Relaxed structures: Cu2CdSnSe4

In Cu2CdSnSe4, one Sn atom in 4 was replaced by Ru or Ir. All runs used one cell of 32 atoms, in which the atoms and the lattice relaxed.

Ru substituting for Sn in Cu2CdSnSe4 (I-42m), 1 in 4, spin-polarized, relaxed in r2SCAN (VASP):
{"group": "I-4m2", "cell": {"a": 8.241, "c": 22.64}, "sites": [["Cd", "4e", 0, 0, 0.2533], ["Cd", "4f", 0, 0.5, 0.5039], ["Cu", "16j", 0.2437, 0.2477, 0.8776], ["Ru", "2a", 0, 0, 0], ["Se", "8i", 0, 0.2254, 0.9347], ["Se", "8i", 0, 0.2462, 0.4302], ["Se", "8i", 0, 0.2531, 0.1804], ["Se", "8i", 0, 0.26, 0.6767], ["Sn", "2b", 0, 0, 0.5], ["Sn", "2c", 0, 0.5, 0.25], ["Sn", "2d", 0, 0.5, 0.75]]}

Ru substituting for Sn in Cu2CdSnSe4 (I-42m), 1 in 4, spin-polarized, relaxed in PBEsol (VASP):
{"group": "I-4m2", "cell": {"a": 8.174, "c": 22.542}, "sites": [["Cd", "4e", 0, 0, 0.2541], ["Cd", "4f", 0, 0.5, 0.5048], ["Cu", "16j", 0.2449, 0.2469, 0.8774], ["Ru", "2a", 0, 0, 0], ["Se", "8i", 0, 0.2241, 0.9343], ["Se", "8i", 0, 0.2495, 0.4297], ["Se", "8i", 0, 0.2499, 0.18], ["Se", "8i", 0, 0.2586, 0.6753], ["Sn", "2b", 0, 0, 0.5], ["Sn", "2c", 0, 0.5, 0.25], ["Sn", "2d", 0, 0.5, 0.75]]}

Ir substituting for Sn in Cu2CdSnSe4 (I-42m), 1 in 4, relaxed in r2SCAN (VASP):
{"group": "I-4m2", "cell": {"a": 8.254, "c": 22.643}, "sites": [["Cd", "4e", 0, 0, 0.2536], ["Cd", "4f", 0, 0.5, 0.504], ["Cu", "16j", 0.2437, 0.2473, 0.8775], ["Ir", "2a", 0, 0, 0], ["Se", "8i", 0, 0.2264, 0.9345], ["Se", "8i", 0, 0.2468, 0.4304], ["Se", "8i", 0, 0.2521, 0.1803], ["Se", "8i", 0, 0.2599, 0.6764], ["Sn", "2b", 0, 0, 0.5], ["Sn", "2c", 0, 0.5, 0.25], ["Sn", "2d", 0, 0.5, 0.75]]}

Ir substituting for Sn in Cu2CdSnSe4 (I-42m), 1 in 4, relaxed in PBEsol (VASP):
{"group": "I-4m2", "cell": {"a": 8.195, "c": 22.486}, "sites": [["Cd", "4e", 0, 0, 0.254], ["Cd", "4f", 0, 0.5, 0.5044], ["Cu", "16j", 0.2445, 0.247, 0.8773], ["Ir", "2a", 0, 0, 0], ["Se", "8i", 0, 0.2262, 0.9341], ["Se", "8i", 0, 0.2493, 0.4297], ["Se", "8i", 0, 0.2496, 0.1796], ["Se", "8i", 0, 0.2583, 0.6753], ["Sn", "2b", 0, 0, 0.5], ["Sn", "2c", 0, 0.5, 0.25], ["Sn", "2d", 0, 0.5, 0.75]]}
